Relaxed structures: PbSrTi2O6

A uniaxial stress strained PbSrTi2O6 along [110]. Positive strain is tensile. The atoms and the rest of the lattice relaxed, so that the only stress is the imposed one.

PbSrTi2O6 (P4mm), -3% uniaxial strain along [110], relaxed in PBEsol (VASP):
{"group": "Cmm2", "cell": {"a": 5.348, "b": 5.537, "c": 8.062}, "sites": [["O", "2a", 0, 0, 0.222], ["O", "2a", 0, 0, 0.7232], ["O", "4c", 0.25, 0.25, 0.4801], ["O", "4c", 0.25, 0.25, 0.9703], ["Pb", "2b", 0, 0.5, 0.1957], ["Sr", "2b", 0, 0.5, 0.6975], ["Ti", "2a", 0, 0, 0.4517], ["Ti", "2a", 0, 0, 0.9491]]}

PbSrTi2O6 (P4mm), -1.5% uniaxial strain along [110], relaxed in PBEsol (VASP):
{"group": "Cmm2", "cell": {"a": 5.431, "b": 5.528, "c": 7.972}, "sites": [["O", "2a", 0, 0, 0.2204], ["O", "2a", 0, 0, 0.7215], ["O", "4c", 0.25, 0.25, 0.4784], ["O", "4c", 0.25, 0.25, 0.9686], ["Pb", "2b", 0, 0.5, 0.1985], ["Sr", "2b", 0, 0.5, 0.7002], ["Ti", "2a", 0, 0, 0.454], ["Ti", "2a", 0, 0, 0.9513]]}

PbSrTi2O6 (P4mm), +1.5% uniaxial strain along [110], relaxed in PBEsol (VASP):
{"group": "Cmm2", "cell": {"a": 5.498, "b": 5.596, "c": 7.851}, "sites": [["O", "2a", 0, 0, 0.2806], ["O", "2a", 0, 0, 0.7815], ["O", "4c", 0.25, 0.25, 0.0338], ["O", "4c", 0.25, 0.25, 0.5243], ["Pb", "2b", 0, 0.5, 0.7975], ["Sr", "2b", 0, 0.5, 0.2961], ["Ti", "2a", 0, 0, 0.0453], ["Ti", "2a", 0, 0, 0.5428]]}

PbSrTi2O6 (P4mm), +3% uniaxial strain along [110], relaxed in PBEsol (VASP):
{"group": "Cmm2", "cell": {"a": 5.483, "b": 5.679, "c": 7.806}, "sites": [["O", "2a", 0, 0, 0.2814], ["O", "2a", 0, 0, 0.7822], ["O", "4c", 0.25, 0.25, 0.0347], ["O", "4c", 0.25, 0.25, 0.5254], ["Pb", "2b", 0, 0.5, 0.796], ["Sr", "2b", 0, 0.5, 0.2948], ["Ti", "2a", 0, 0, 0.0439], ["Ti", "2a", 0, 0, 0.5415]]}

PbSrTi2O6 (P4mm), +3% uniaxial strain along [110], other dimensions held, relaxed in PBEsol (VASP):
{"group": "Cmm2", "cell": {"a": 5.513, "b": 5.679, "c": 7.906}, "sites": [["O", "2a", 0, 0, 0.2782], ["O", "2a", 0, 0, 0.7795], ["O", "4c", 0.25, 0.25, 0.0315], ["O", "4c", 0.25, 0.25, 0.5226], ["Pb", "2b", 0, 0.5, 0.8022], ["Sr", "2b", 0, 0.5, 0.3006], ["Ti", "2a", 0, 0, 0.0466], ["Ti", "2a", 0, 0, 0.5447]]}
